Relaxed structures: YSe

One point defect at a time was put into strained YSe: Se vacancy; Y vacancy; Y interstitial. The perfect cell has 32 atoms. Its lattice was held, and the atoms relaxed.

YSe (I4/mmm), under -2% of biaxial strain in the (001) plane, relaxed in PBEsol (GPAW):
{"group": "I4/mmm", "cell": {"a": 3.939, "c": 5.708}, "sites": [["Se", "2a", 0, 0, 0], ["Y", "2b", 0, 0, 0.5]]}

A neutral Se vacancy in YSe (I4/mmm), under -2% of biaxial strain in the (001) plane, 32-atom cell, relaxed in PBEsol (GPAW):
{"group": "I4/mmm", "cell": {"a": 11.141, "c": 11.415}, "sites": [["Se", "2b", 0, 0, 0.5], ["Se", "4c", 0, 0.5, 0], ["Se", "8h", 0.2497, 0.2497, 0], ["Se", "16n", 0, 0.2501, 0.25], ["Y", "4d", 0, 0.5, 0.25], ["Y", "4e", 0, 0, 0.2503], ["Y", "8f", 0.25, 0.25, 0.25], ["Y", "8i", 0, 0.2441, 0], ["Y", "8j", 0, 0.2499, 0.5]]}

A neutral Y vacancy in YSe (I4/mmm), under -2% of biaxial strain in the (001) plane, 32-atom cell, relaxed in PBEsol (GPAW):
{"group": "I4/mmm", "cell": {"a": 11.141, "c": 11.415}, "sites": [["Se", "4d", 0, 0.5, 0.25], ["Se", "4e", 0, 0, 0.255], ["Se", "8f", 0.25, 0.25, 0.25], ["Se", "8i", 0, 0.2503, 0], ["Se", "8j", 0, 0.241, 0.5], ["Y", "2a", 0, 0, 0], ["Y", "4c", 0, 0.5, 0], ["Y", "8h", 0.2499, 0.2499, 0.5], ["Y", "16n", 0, 0.2497, 0.25]]}

A neutral Y interstitial in YSe (I4/mmm), under -2% of biaxial strain in the (001) plane, 32-atom cell, relaxed in PBEsol (GPAW):
33
Lattice="0 -7.8778 5.7076 0 -7.8778 -5.7076 7.8778 0 -5.7076" pbc="T T T"
Y 4.13 -7.878 -8.66
Y 7.877 -11.965 -8.417
Y 7.877 -3.791 -8.417
Y 7.785 -7.878 -8.185
Se 3.639 -7.878 -5.804
Y 5.782 -9.743 -5.736
Y 5.782 -6.013 -5.736
Se 7.765 -11.723 -5.583
Se 7.765 -4.033 -5.583
Y 1.996 -10.165 -5.43
Y 1.996 -5.59 -5.43
Se 0.051 -7.878 -5.006
Y 7.255 -7.878 -3.189
Se 5.949 -13.684 -2.895
Se 5.713 -9.936 -2.921
Y 3.836 -7.878 -2.9
Se 5.713 -5.82 -2.921
Se 5.949 -2.072 -2.895
Se 2.109 -13.761 -2.849
Y 3.872 -11.8 -2.845
Y 3.872 -3.956 -2.845
Se 2.109 -1.995 -2.849
Se 1.874 -9.867 -2.7
Se 1.874 -5.889 -2.7
Y 6.039 -9.715 -0.143
Y 6.039 -6.041 -0.143
Se 4.058 -11.685 -0.004
Se 3.942 -7.878 -0.049
Se 4.058 -4.07 -0.004
Y 1.954 -9.849 0.058
Se 0.014 -7.878 0.08
Y 1.954 -5.906 0.058
Y 1.17 -7.878 4.199
